Relaxed structures from a DFT study of Cr on C's site in SiC (F-43m)

They can include metastable forms and reference structures, such as a clean host or a free molecule. Learned potentials proposed many of the starting structures, and made any amorphous part.

A periodic cell (C35CrSi36, charge +2, atomic moments summing to 1.5 μB), relaxed in r2SCAN:
72
Lattice="0 -4.3567 8.7134 8.7134 0 4.3567 -4.3567 8.7134 0" pbc="T T T"
C -1.152 3.299 1.065
Cr 2.002 1.962 2.007
Si 2.225 -0.245 2.226
Si -0.199 2.23 2.208
Si -2.214 4.373 2.18
Si 0.015 6.505 2.178
C 1.057 -1.161 3.3
C -1.143 1.076 3.29
C 3.267 1.052 3.256
C 1.089 3.287 3.262
C -1.098 5.439 3.261
C 3.28 5.466 3.278
C 1.094 7.616 3.259
Si -0.013 -0.007 4.348
Si 4.366 -0.032 4.36
Si 6.513 2.179 4.354
Si -0.025 4.365 4.352
Si 4.354 4.36 4.356
Si -2.185 6.5 4.377
Si 2.18 6.54 4.356
Si 2.163 2.201 4.458
C 3.261 -1.097 5.436
C 1.073 1.088 5.439
C 5.434 1.083 5.437
C -1.091 3.257 5.437
C 1.104 5.439 5.423
C 5.426 5.449 5.439
C 3.278 3.274 5.453
C -3.277 5.424 5.452
C 3.275 7.641 5.465
Si -0.01 -2.176 6.504
Si 2.18 0.01 6.51
Si 6.509 -0.004 6.54
Si -0.012 2.176 6.537
Si 4.36 2.175 6.537
Si -2.174 4.346 6.519
Si 2.17 4.356 6.537
Si 0.012 6.532 6.509
Si 4.336 6.509 6.539
C 1.065 -1.066 7.561
C 5.433 -1.098 7.622
C -1.094 1.077 7.61
C 3.258 1.09 7.611
C -3.248 3.276 7.638
C 1.083 3.261 7.615
C 5.436 3.265 7.624
C -1.061 5.427 7.577
C 3.253 5.434 7.62
Si 2.208 -2.134 8.52
Si 6.538 -2.181 8.695
Si -0.006 -0.008 8.7
Si 4.351 0.012 8.687
Si -2.177 2.145 8.702
Si 2.178 2.184 8.7
Si 6.505 2.18 8.725
Si 0 4.344 8.706
Si 4.346 4.35 8.709
C 5.462 -3.282 9.793
C 3.276 -1.08 9.798
C 7.609 -1.094 9.786
C 1.092 1.081 9.783
C 5.423 1.085 9.816
C -1.057 3.195 9.774
C 3.266 3.262 9.802
Si 4.463 -2.163 10.87
Si 6.537 0.001 10.878
Si 2.19 0.098 10.887
Si 4.353 2.185 10.888
Si 2.187 4.341 10.889
C 7.632 -3.251 11.99
C 5.447 -1.081 11.982
Si 4.32 4.32 13.032

A periodic cell (C35CrSi36, charge +2, atomic moments summing to 2.9 μB), relaxed in r2SCAN:
72
Lattice="0 -4.3567 8.7134 8.7134 0 4.3567 -4.3567 8.7134 0" pbc="T T T"
C -1.08 3.264 1.072
Si -0.007 2.188 2.18
Si -2.184 4.351 2.198
Si 2.18 4.396 2.193
Si 0.003 6.528 2.201
Si 2.286 -0.103 2.46
C 1.11 3.263 3.249
C 1.056 -1.113 3.334
C -1.074 1.076 3.259
C 3.293 1.128 3.332
C -1.099 5.446 3.275
C 3.255 5.466 3.285
C 1.072 7.632 3.276
Si 4.081 8.618 4.303
Si -0.017 0.011 4.398
Si 4.381 0.006 4.401
Si -2.179 2.192 4.354
Si 2.174 2.211 4.387
Si 6.5 2.201 4.364
Si -0.01 4.349 4.351
Si 4.335 4.367 4.369
Si -2.176 6.515 4.397
Si 2.13 6.51 4.365
C 1.076 1.12 5.447
C -1.09 3.266 5.441
C 3.261 -1.079 5.457
C 5.444 1.107 5.471
C 3.257 3.288 5.464
C 1.066 5.434 5.452
C 5.429 5.442 5.468
C -3.296 5.454 5.456
C 3.177 7.576 5.484
Si 4.362 -2.157 6.535
Si 2.179 0.048 6.519
Si -0.01 2.194 6.546
Si 4.348 2.2 6.547
Si -2.195 4.364 6.458
Si 2.171 4.371 6.545
Si -0.014 -2.166 6.555
Si 6.508 0.005 6.559
Si 4.336 6.53 6.552
C 5.432 -1.076 7.645
C 1.068 -1.017 7.598
C -1.101 1.105 7.631
C 3.263 1.11 7.628
C -3.297 3.263 7.626
C 1.082 3.274 7.631
C 5.441 3.276 7.635
C -1.089 5.467 7.616
C 3.249 5.457 7.641
Si 6.531 -2.156 8.728
Si 2.272 -1.914 8.657
Si -0.01 0.032 8.717
Si 4.379 0.055 8.716
Si -2.207 2.112 8.728
Si 2.173 2.189 8.719
Si 0.061 4.381 8.718
Si 4.336 4.362 8.715
Cr -2.489 4.66 8.968
C 5.428 -3.24 9.811
C 7.609 -1.076 9.827
C 3.312 -0.993 9.832
C 1.078 1.106 9.809
C 5.457 1.12 9.81
C -1.099 3.276 9.822
C 3.249 3.281 9.809
Si 4.353 -2.148 10.902
Si 6.519 0.015 10.903
Si 4.331 2.181 10.88
Si 2.14 4.362 10.878
C 7.55 -3.24 11.964
C 5.427 -1.064 11.995

A periodic cell (C35CrSi36, atomic moments summing to 1.5 μB), relaxed in r2SCAN:
72
Lattice="0 -4.3567 8.7134 8.7134 0 4.3567 -4.3567 8.7134 0" pbc="T T T"
C -1.061 3.245 1.066
Si 0.131 2.045 2.049
Si -2.157 4.335 2.186
Si 2.178 4.384 2.193
Si -0.019 6.545 2.196
Si 2.264 -0.079 2.458
C 1.114 3.245 3.233
C -1.055 1.074 3.25
C -1.093 5.437 3.278
C 3.257 5.465 3.283
C 1.078 7.627 3.276
C 1.065 -1.14 3.365
C 3.322 1.123 3.363
Si -2.154 2.188 4.342
Si -0.004 4.328 4.337
Si 4.081 8.638 4.272
Si -0.015 0.006 4.386
Si 4.388 0.007 4.401
Si 2.183 2.213 4.374
Si 6.509 2.205 4.358
Si 4.34 4.374 4.37
Si -2.178 6.505 4.401
Si 2.136 6.51 4.366
C 1.08 1.127 5.439
C -1.093 3.272 5.449
C 1.062 5.427 5.445
C 3.266 -1.082 5.456
C 5.459 1.102 5.478
C 3.262 3.291 5.469
C -3.29 5.44 5.475
C 5.441 5.443 5.47
C 3.182 7.573 5.477
Si 4.344 -2.17 6.548
Si 2.175 0.051 6.508
Si -0.012 2.198 6.544
Si 4.358 2.199 6.548
Si -2.201 4.361 6.518
Si 2.166 4.371 6.549
Si -0.02 -2.164 6.552
Si 6.528 0.002 6.563
Si 4.349 6.543 6.557
C 5.434 -1.082 7.638
C 1.057 -0.993 7.569
C -1.108 1.12 7.633
C 3.263 1.111 7.624
C -3.297 3.272 7.641
C 1.07 3.28 7.635
C 5.45 3.276 7.633
C -1.108 5.468 7.629
C 3.252 5.455 7.642
Si 2.252 -1.909 8.626
Si 6.523 -2.16 8.726
Si -0.018 0.032 8.715
Si 4.377 0.048 8.715
Si -2.205 2.16 8.738
Si 2.165 2.189 8.718
Si 0.006 4.379 8.726
Si 4.346 4.362 8.719
Cr 1.746 -3.937 9.145
C 5.411 -3.246 9.8
C 7.6 -1.073 9.823
C 3.311 -0.994 9.825
C 1.076 1.106 9.813
C 5.457 1.127 9.803
C -1.1 3.276 9.833
C 3.249 3.278 9.803
Si 4.338 -2.154 10.904
Si 6.516 0.023 10.905
Si 4.344 2.201 10.899
Si 2.129 4.362 10.868
C 7.523 -3.237 11.93
C 5.424 -1.061 11.992

A periodic cell (C35CrSi36, atomic moments summing to 2.5 μB), relaxed in r2SCAN:
72
Lattice="0 -4.3567 8.7134 8.7134 0 4.3567 -4.3567 8.7134 0" pbc="T T T"
C -1.07 3.265 1.066
Si 0.04 2.061 2.065
Si -2.167 4.351 2.19
Si 2.174 4.384 2.187
Si -0.009 6.535 2.2
Si 2.226 -0.043 2.441
C 1.097 3.228 3.214
C -1.061 1.069 3.268
C -1.093 5.441 3.281
C 3.252 5.46 3.279
C 1.079 7.629 3.278
C 1.063 -1.132 3.362
C 3.317 1.116 3.354
Si -0.003 4.33 4.335
Si -0.016 0.008 4.399
Si 4.388 0.013 4.402
Si 8.439 0.015 4.369
Si -2.161 2.185 4.354
Si 2.178 2.206 4.372
Si 6.512 2.196 4.365
Si 4.336 4.375 4.37
Si -2.177 6.509 4.403
Si 2.142 6.508 4.369
C 1.083 1.125 5.443
C -1.091 3.272 5.445
C 1.064 5.426 5.444
C 3.267 -1.079 5.458
C 5.453 1.105 5.479
C 3.257 3.288 5.461
C -3.29 5.444 5.468
C 5.433 5.44 5.471
C 3.185 7.571 5.479
Si -0.02 -2.167 6.549
Si 4.357 -2.166 6.537
Si 2.179 0.054 6.511
Si -0.011 2.195 6.54
Si 4.354 2.198 6.545
Si -2.201 4.362 6.491
Si 2.173 4.376 6.542
Si 6.53 0.01 6.554
Si 4.344 6.536 6.555
C 5.437 -1.077 7.639
C 1.061 -0.996 7.578
C -1.108 1.115 7.628
C 3.266 1.11 7.628
C -3.305 3.284 7.649
C 1.08 3.278 7.631
C 5.448 3.275 7.634
C -1.099 5.463 7.617
C 3.253 5.455 7.643
Si 6.527 -2.161 8.73
Si 2.23 -1.922 8.653
Si -0.017 0.04 8.716
Si 4.378 0.051 8.719
Si -2.208 2.133 8.738
Si 2.173 2.187 8.721
Si 0.036 4.376 8.724
Si 4.342 4.364 8.721
Cr 1.855 -4.03 9.04
C 5.417 -3.245 9.804
C 7.603 -1.076 9.827
C 3.308 -1.002 9.82
C 1.08 1.108 9.811
C 5.451 1.126 9.812
C -1.096 3.269 9.827
C 3.25 3.279 9.807
Si 4.343 -2.158 10.904
Si 6.515 0.021 10.902
Si 4.337 2.197 10.9
Si 2.137 4.368 10.87
C 7.531 -3.236 11.933
C 5.424 -1.064 11.995

A periodic cell (C35CrSi36, charge -2), relaxed in r2SCAN:
72
Lattice="0 -4.3567 8.7134 8.7134 0 4.3567 -4.3567 8.7134 0" pbc="T T T"
C -1.045 3.23 1.064
Si 0.167 2.002 2.005
Si -2.15 4.33 2.175
Si -0.021 6.54 2.182
Si 2.251 -0.064 2.397
C -1.036 1.069 3.233
C 1.117 3.226 3.213
C -1.087 5.423 3.278
C 3.256 5.457 3.274
C 1.074 7.618 3.274
C 1.086 -1.14 3.373
C 3.322 1.103 3.37
Si -2.141 2.173 4.338
Si 6.517 2.192 4.348
Si 0.005 4.314 4.332
Si 4.15 8.646 4.294
Si -0.003 -0.004 4.384
Si 4.387 0 4.404
Si 2.188 2.198 4.366
Si 4.345 4.372 4.364
Si -2.171 6.501 4.404
Si 2.136 6.507 4.36
C 1.083 1.122 5.434
C -1.089 3.263 5.442
C 1.069 5.414 5.433
C 3.275 -1.087 5.46
C 5.466 1.101 5.472
C 3.263 3.285 5.463
C -3.292 5.436 5.465
C 5.438 5.43 5.471
C 3.173 7.569 5.458
Si 6.537 -0.004 6.548
Si 2.182 0.051 6.508
Si -0.015 2.192 6.544
Si 4.363 2.195 6.539
Si -2.21 4.369 6.523
Si 2.166 4.37 6.546
Si -0.005 6.526 6.546
Si 4.368 6.568 6.535
Si 0 -2.186 6.577
C 5.443 -1.081 7.632
C 1.075 -0.985 7.572
C -1.111 1.115 7.634
C 3.27 1.115 7.618
C -3.295 3.239 7.599
C 1.066 3.279 7.633
C 5.46 3.268 7.629
C -1.078 5.466 7.594
C 3.261 5.457 7.63
Si 2.242 -1.969 8.64
Si 6.531 -2.165 8.726
Si -0.009 0.031 8.707
Si 4.38 0.048 8.707
Si -2.221 2.173 8.75
Si 2.16 2.186 8.715
Si -0.01 4.394 8.741
Si 4.349 4.362 8.715
Cr 1.825 -4.011 9.065
C 5.42 -3.243 9.801
C 7.614 -1.085 9.828
C 3.312 -0.985 9.804
C 1.08 1.098 9.81
C 5.466 1.118 9.794
C -1.07 3.243 9.832
C 3.248 3.273 9.795
Si 4.313 -2.172 10.884
Si 2.184 0.021 10.892
Si 6.521 0.019 10.901
Si 4.358 2.196 10.892
Si 2.126 4.357 10.869
C 7.519 -3.261 11.936
C 5.422 -1.072 11.983

A periodic cell (C35CrSi36, charge -2, atomic moments summing to 1.3 μB), relaxed in r2SCAN:
72
Lattice="0 -4.3567 8.7134 8.7134 0 4.3567 -4.3567 8.7134 0" pbc="T T T"
C -1.05 3.236 1.061
Si 0.151 1.994 2.008
Si -2.147 4.333 2.176
Si -0.014 6.533 2.184
Si 2.254 -0.036 2.398
C -1.04 1.063 3.241
C 1.12 3.23 3.218
C 1.082 -1.134 3.35
C -1.086 5.427 3.274
C 3.266 5.456 3.276
C 1.084 7.617 3.272
C 3.33 1.109 3.366
Si -2.14 2.171 4.335
Si 0.004 4.321 4.329
Si 4.078 8.642 4.297
Si -0.002 0.002 4.379
Si 4.394 0.003 4.398
Si 2.19 2.197 4.369
Si 6.522 2.191 4.352
Si 4.347 4.37 4.365
Si -2.17 6.503 4.39
Si 2.137 6.491 4.361
C 1.088 1.117 5.44
C -1.087 3.262 5.441
C 1.063 5.414 5.437
C 3.276 -1.09 5.452
C 5.469 1.094 5.471
C 3.266 3.284 5.464
C -3.288 5.439 5.46
C 5.444 5.431 5.464
C 3.173 7.55 5.471
Si 2.186 0.041 6.507
Si -0.009 2.189 6.54
Si 4.365 2.186 6.537
Si -2.193 4.366 6.503
Si 2.168 4.37 6.544
Si -0.008 6.525 6.544
Si 4.36 6.539 6.545
Si -0.01 -2.176 6.551
Si 6.538 -0.001 6.553
C 5.442 -1.086 7.632
C 1.075 -1.008 7.576
C -1.104 1.113 7.627
C 3.27 1.107 7.618
C -3.295 3.266 7.629
C 1.07 3.28 7.636
C 5.459 3.266 7.626
C 3.26 5.45 7.633
C -1.101 5.462 7.609
Si 6.528 -2.171 8.722
Si 2.268 -1.941 8.661
Si -0.01 0.026 8.712
Si 4.386 0.052 8.71
Si -2.198 2.16 8.746
Si 2.169 2.183 8.713
Si -0.015 4.385 8.738
Si 4.351 4.36 8.711
Cr 1.743 -3.957 9.092
C 5.413 -3.25 9.797
C 7.611 -1.084 9.818
C 3.327 -0.981 9.819
C 1.088 1.097 9.808
C 5.467 1.123 9.798
C -1.085 3.25 9.83
C 3.255 3.271 9.795
Si 4.329 -2.17 10.893
Si 2.187 0.024 10.899
Si 6.524 0.019 10.898
Si 4.355 2.198 10.896
Si 2.131 4.358 10.858
C 7.526 -3.251 11.918
C 5.431 -1.072 11.985

A periodic cell (C35CrSi36, charge -1, atomic moments summing to 0.9 μB), relaxed in r2SCAN:
72
Lattice="0 -4.3567 8.7134 8.7134 0 4.3567 -4.3567 8.7134 0" pbc="T T T"
C -1.059 3.243 1.068
Si 0.141 2.03 2.034
Si -2.156 4.336 2.187
Si 2.181 4.386 2.19
Si -0.024 6.547 2.19
Si 2.267 -0.032 2.412
C -1.049 1.074 3.248
C 1.118 3.241 3.231
C -1.092 5.436 3.281
C 3.256 5.465 3.284
C 1.074 7.627 3.28
C 1.081 -1.121 3.354
C 3.325 1.123 3.379
Si -2.15 2.184 4.344
Si -0.005 4.326 4.34
Si 4.082 8.637 4.268
Si -0.007 0.007 4.387
Si 4.386 0.009 4.409
Si 2.185 2.208 4.381
Si 6.509 2.205 4.356
Si 4.339 4.375 4.372
Si -2.176 6.514 4.398
Si 2.134 6.511 4.368
C 1.08 1.126 5.447
C 1.063 5.425 5.443
C 3.27 -1.08 5.46
C 5.464 1.104 5.479
C -1.096 3.27 5.45
C 3.26 3.294 5.473
C -3.295 5.447 5.468
C 5.437 5.439 5.473
C 3.177 7.572 5.474
Si 4.342 -2.179 6.549
Si 2.177 0.046 6.517
Si -0.016 2.199 6.549
Si 4.357 2.199 6.547
Si -2.2 4.378 6.516
Si -0.013 -2.167 6.563
Si 6.531 0.004 6.562
Si 2.161 4.375 6.554
Si 4.356 6.555 6.554
C 5.434 -1.077 7.637
C 1.072 -1.003 7.586
C -1.11 1.116 7.634
C 3.263 1.115 7.624
C -3.301 3.263 7.629
C 1.061 3.286 7.643
C 5.451 3.275 7.635
C -1.1 5.469 7.611
C 3.252 5.46 7.64
Si 6.521 -2.159 8.729
Si 2.252 -1.959 8.669
Si -0.013 0.03 8.716
Si 4.373 0.053 8.714
Si -2.203 2.159 8.749
Si 2.16 2.191 8.719
Si -0.022 4.396 8.739
Si 4.343 4.367 8.72
Cr 1.746 -3.984 9.101
C 5.407 -3.241 9.802
C 7.606 -1.075 9.825
C 3.311 -0.981 9.821
C 1.076 1.105 9.816
C 5.458 1.126 9.802
C -1.09 3.261 9.835
C 3.246 3.28 9.802
Si 4.321 -2.159 10.897
Si 6.517 0.024 10.904
Si 4.346 2.202 10.899
Si 2.121 4.365 10.867
C 7.513 -3.241 11.928
C 5.421 -1.061 11.991

A periodic cell (C35CrSi36, charge -1, atomic moments summing to 1.8 μB), relaxed in r2SCAN:
72
Lattice="0 -4.3567 8.7134 8.7134 0 4.3567 -4.3567 8.7134 0" pbc="T T T"
C -1.059 3.247 1.065
Si 0.131 2.02 2.03
Si -2.155 4.338 2.182
Si 2.177 4.386 2.193
Si -0.018 6.539 2.197
Si 2.255 -0.074 2.462
C 1.111 3.241 3.229
C -1.053 1.071 3.251
C -1.094 5.435 3.278
C 3.259 5.462 3.281
C 1.08 7.626 3.276
C 1.06 -1.145 3.368
C 3.325 1.12 3.362
Si -2.151 2.183 4.342
Si -0.003 4.329 4.336
Si 4.074 8.66 4.297
Si -0.017 0.01 4.387
Si 4.39 0.01 4.401
Si 2.182 2.21 4.372
Si 6.515 2.2 4.36
Si 4.34 4.376 4.371
Si -2.178 6.499 4.402
Si 2.136 6.501 4.366
C 1.081 1.127 5.439
C -1.093 3.273 5.449
C 1.058 5.426 5.445
C 3.266 -1.082 5.455
C 5.46 1.101 5.477
C 3.261 3.289 5.467
C -3.29 5.439 5.475
C 5.441 5.441 5.468
C 3.18 7.564 5.478
Si -0.022 -2.166 6.548
Si 4.344 -2.173 6.548
Si 2.178 0.055 6.506
Si -0.013 2.197 6.541
Si 4.359 2.194 6.545
Si -2.201 4.362 6.519
Si 2.166 4.376 6.547
Si 6.531 0.005 6.56
Si 4.346 6.533 6.555
C 5.436 -1.082 7.637
C 1.055 -0.989 7.566
C -1.109 1.122 7.632
C 3.264 1.111 7.625
C -3.299 3.279 7.647
C 1.07 3.282 7.636
C 5.452 3.274 7.631
C -1.113 5.468 7.63
C 3.252 5.452 7.643
Si 2.253 -1.896 8.626
Si 6.522 -2.164 8.727
Si -0.02 0.036 8.717
Si 4.381 0.053 8.716
Si -2.205 2.162 8.739
Si 2.168 2.188 8.72
Si 0.003 4.38 8.728
Si 4.347 4.363 8.719
Cr 1.739 -3.913 9.157
C 5.408 -3.247 9.801
C 7.6 -1.075 9.823
C 3.317 -0.991 9.825
C 1.08 1.106 9.813
C 5.457 1.13 9.806
C -1.103 3.273 9.835
C 3.251 3.278 9.803
Si 4.339 -2.156 10.904
Si 6.516 0.026 10.903
Si 4.344 2.202 10.901
Si 2.13 4.364 10.864
C 7.523 -3.239 11.923
C 5.427 -1.062 11.993

A periodic cell (C35CrSi36, charge +1, atomic moments summing to 2.2 μB), relaxed in r2SCAN:
72
Lattice="0 -4.3567 8.7134 8.7134 0 4.3567 -4.3567 8.7134 0" pbc="T T T"
Si 0.042 0.048 0.045
C -1.169 3.313 1.069
Cr 1.883 1.873 1.882
Si 2.24 -0.245 2.241
Si -0.239 2.239 2.233
Si -2.22 4.384 2.182
Si 0.028 6.498 2.182
C 1.066 -1.169 3.313
C -1.169 1.075 3.309
C 3.278 1.068 3.271
C 1.081 3.28 3.263
C -1.091 5.437 3.269
C 3.276 5.458 3.274
C 1.1 7.618 3.265
Si -0.011 -0.003 4.345
Si 4.362 -0.016 4.351
Si 2.17 2.174 4.406
Si 6.51 2.185 4.351
Si -0.005 4.355 4.354
Si 4.35 4.354 4.352
Si -2.179 6.498 4.386
Si 2.2 6.551 4.356
C 3.27 -1.095 5.435
C 1.074 1.092 5.427
C 5.436 1.085 5.439
C -1.092 3.257 5.438
C 3.268 3.267 5.442
C 1.117 5.449 5.42
C 5.419 5.453 5.441
C -3.274 5.423 5.459
C 3.288 7.656 5.471
Si -0.013 -2.172 6.507
Si 2.182 0.021 6.497
Si 6.508 -0.002 6.542
Si -0.011 2.172 6.532
Si 4.357 2.179 6.532
Si -2.17 4.341 6.524
Si 2.173 4.353 6.529
Si 0.028 6.534 6.499
Si 4.337 6.517 6.544
C 1.07 -1.052 7.543
C 5.434 -1.099 7.62
C -1.095 1.074 7.61
C 3.264 1.09 7.611
C 1.085 3.259 7.613
C 5.431 3.271 7.627
C -1.039 5.423 7.552
C 3.251 5.432 7.621
C -3.244 3.289 7.657
Si 2.236 -2.124 8.473
Si 6.531 -2.183 8.699
Si -0.005 -0.011 8.701
Si 4.351 0.005 8.701
Si -2.174 2.149 8.708
Si 2.179 2.179 8.703
Si 6.494 2.183 8.738
Si 0.001 4.342 8.71
Si 4.344 4.354 8.716
C 5.461 -3.287 9.796
C 3.276 -1.089 9.785
C 7.605 -1.093 9.784
C 1.096 1.073 9.782
C 5.418 1.095 9.827
C -1.044 3.185 9.785
C 3.266 3.263 9.808
Si 4.417 -2.196 10.873
Si 6.527 -0.003 10.881
Si 2.183 0.06 10.878
Si 4.354 2.195 10.909
Si 2.198 4.348 10.903
C 7.644 -3.242 12.003
C 5.433 -1.09 11.971

A periodic cell (C35CrSi36, charge +3, atomic moments summing to 0.8 μB), relaxed in r2SCAN:
72
Lattice="0 -4.3567 8.7134 8.7134 0 4.3567 -4.3567 8.7134 0" pbc="T T T"
C -1.13 3.285 1.071
Cr 2.074 2.072 2.076
Si 2.198 -0.177 2.202
Si -0.174 2.199 2.197
Si -2.204 4.366 2.181
Si 0.001 6.525 2.178
C 1.065 -1.131 3.284
C -1.134 1.071 3.283
C 3.266 1.086 3.264
C 1.09 3.264 3.256
C -1.092 5.44 3.258
C 3.288 5.474 3.286
C 1.089 7.623 3.257
Si -0.008 -0.003 4.351
Si 4.368 -0.039 4.369
Si 6.525 2.176 4.36
Si -0.043 4.367 4.368
Si 4.366 4.367 4.367
Si -2.185 6.512 4.367
Si 2.169 6.54 4.358
Si 2.193 2.197 4.508
C 3.258 -1.095 5.437
C 5.431 1.086 5.436
C -1.09 3.252 5.441
C -3.274 5.432 5.444
C 1.098 5.434 5.423
C 5.438 5.451 5.444
C 1.078 1.09 5.452
C 3.286 3.29 5.47
C 3.267 7.633 5.46
Si -0.01 -2.177 6.503
Si 2.179 0.001 6.525
Si 6.511 -0.006 6.535
Si -0.008 2.183 6.549
Si 4.367 2.178 6.548
Si -2.179 4.348 6.512
Si 2.172 4.368 6.549
Si 0.004 6.529 6.512
Si 4.344 6.515 6.537
C 1.064 -1.079 7.58
C 5.437 -1.104 7.618
C -1.087 1.085 7.619
C 3.257 1.087 7.62
C -3.249 3.27 7.626
C 1.086 3.272 7.62
C 5.443 3.266 7.627
C -1.072 5.424 7.582
C 3.261 5.444 7.622
Si 2.189 -2.166 8.538
Si 6.548 -2.175 8.697
Si -0.007 -0.006 8.702
Si 4.367 0.01 8.671
Si -2.177 2.153 8.706
Si 2.179 2.193 8.7
Si 6.51 2.178 8.72
Si -0.001 4.351 8.707
Si 4.351 4.355 8.708
C 5.465 -3.274 9.793
C 3.261 -1.1 9.797
C 7.616 -1.087 9.79
C 1.086 1.098 9.786
C 5.426 1.075 9.811
C -1.075 3.229 9.78
C 3.269 3.264 9.799
Si 4.507 -2.164 10.901
Si 6.55 0.009 10.883
Si 2.194 0.151 10.898
Si 4.36 2.184 10.876
Si 2.187 4.338 10.882
C 7.626 -3.254 11.981
C 5.465 -1.068 11.993
Si 4.279 4.278 12.986

A periodic cell (C35CrSi36, charge +3, atomic moments summing to 2.2 μB), relaxed in r2SCAN:
72
Lattice="0 -4.3567 8.7134 8.7134 0 4.3567 -4.3567 8.7134 0" pbc="T T T"
C -1.135 3.283 1.073
Cr 2.024 2.031 2.037
Si 2.242 -0.274 2.232
Si -2.213 4.367 2.183
Si 0.01 6.508 2.178
Si -0.212 2.228 2.256
C 3.244 1.05 3.239
C 1.047 -1.144 3.283
C -1.152 1.067 3.304
C 1.082 3.301 3.279
C -1.102 5.445 3.258
C 3.283 5.47 3.28
C 1.087 7.62 3.254
Si -0.019 -0.009 4.359
Si 4.373 -0.03 4.367
Si 6.519 2.174 4.357
Si -0.036 4.379 4.365
Si 4.354 4.355 4.354
Si -2.184 6.504 4.375
Si 2.173 6.539 4.353
Si 2.144 2.209 4.484
C 3.259 -1.094 5.433
C 1.067 1.077 5.45
C 5.433 1.086 5.437
C -1.09 3.257 5.439
C -3.278 5.43 5.446
C 1.105 5.441 5.423
C 5.429 5.441 5.436
C 3.278 3.272 5.453
C 3.269 7.637 5.463
Si -0.01 -2.182 6.507
Si 2.182 0.005 6.519
Si 6.507 -0.004 6.537
Si -0.016 2.174 6.544
Si 4.36 2.177 6.539
Si -2.176 4.346 6.511
Si 2.17 4.358 6.538
Si 0.02 6.536 6.503
Si 4.333 6.501 6.53
C 1.07 -1.086 7.584
C 5.435 -1.097 7.622
C -1.092 1.069 7.615
C 3.258 1.09 7.611
C -3.247 3.273 7.629
C 1.086 3.259 7.61
C 5.435 3.264 7.626
C -1.048 5.418 7.565
C 3.255 5.434 7.617
Si 2.258 -2.141 8.504
Si 6.543 -2.18 8.692
Si -0.005 -0.013 8.705
Si 4.362 0.026 8.678
Si -2.183 2.135 8.694
Si 2.179 2.186 8.694
Si 6.499 2.183 8.732
Si 0.012 4.342 8.695
Si 4.346 4.351 8.707
C 5.464 -3.285 9.785
C 3.279 -1.069 9.793
C 7.611 -1.099 9.792
C 1.085 1.09 9.78
C 5.425 1.082 9.819
C -1.067 3.206 9.758
C 3.265 3.26 9.798
Si 4.481 -2.157 10.854
Si 6.54 -0.003 10.88
Si 2.186 0.13 10.891
Si 4.353 2.184 10.88
Si 2.185 4.337 10.88
C 7.627 -3.255 11.986
C 5.449 -1.088 11.985
Si 4.287 4.283 12.996

A periodic cell (C35CrSi36, charge +3, atomic moments summing to 3.7 μB), relaxed in r2SCAN:
72
Lattice="0 -4.3567 8.7134 8.7134 0 4.3567 -4.3567 8.7134 0" pbc="T T T"
C -1.151 3.302 1.061
Cr 1.919 1.918 1.918
Si -2.226 4.388 2.188
Si 0.029 6.499 2.185
Si 2.307 -0.299 2.309
Si -0.297 2.309 2.305
C 1.056 -1.151 3.301
C -1.154 1.066 3.3
C 3.278 1.066 3.273
C 1.077 3.28 3.27
C -1.094 5.441 3.266
C 3.277 5.45 3.271
C 1.095 7.615 3.263
Si 6.508 2.174 4.348
Si 2.185 6.534 4.35
Si -0.015 -0.007 4.364
Si 4.381 -0.024 4.371
Si 2.17 2.174 4.445
Si 4.351 4.349 4.352
Si -0.019 4.372 4.376
Si -2.178 6.494 4.393
C 3.267 -1.096 5.439
C 1.067 1.085 5.44
C 5.438 1.088 5.442
C -1.094 3.258 5.441
C 3.271 3.268 5.446
C 1.113 5.443 5.427
C 5.425 5.449 5.436
C -3.279 5.427 5.452
C 3.273 7.638 5.467
Si -0.02 -2.182 6.501
Si 2.188 0.026 6.5
Si 6.507 -0.007 6.534
Si -0.015 2.175 6.539
Si 4.359 2.181 6.536
Si -2.184 4.339 6.515
Si 2.176 4.352 6.536
Si 0.035 6.539 6.498
Si 4.335 6.507 6.534
C 1.058 -1.062 7.56
C 5.437 -1.098 7.619
C -1.097 1.076 7.613
C 3.263 1.09 7.612
C -3.249 3.275 7.638
C 1.085 3.259 7.611
C 5.435 3.27 7.626
C -1.053 5.413 7.566
C 3.255 5.435 7.617
Si 2.305 -2.055 8.415
Si 6.538 -2.184 8.695
Si -0.008 0.006 8.7
Si 4.372 0.023 8.687
Si -2.183 2.144 8.7
Si 2.181 2.185 8.697
Si 6.489 2.192 8.745
Si 0.018 4.342 8.705
Si 4.341 4.353 8.71
C 5.463 -3.287 9.788
C 3.278 -1.085 9.782
C 7.607 -1.096 9.788
C 1.088 1.085 9.777
C 5.428 1.088 9.822
C -1.058 3.206 9.772
C 3.266 3.26 9.801
Si 4.453 -2.193 10.874
Si 6.534 -0.004 10.883
Si 2.179 0.092 10.876
Si 4.348 2.183 10.888
Si 2.188 4.336 10.886
C 7.628 -3.25 11.988
C 5.441 -1.089 11.975
Si 4.311 4.315 13.026
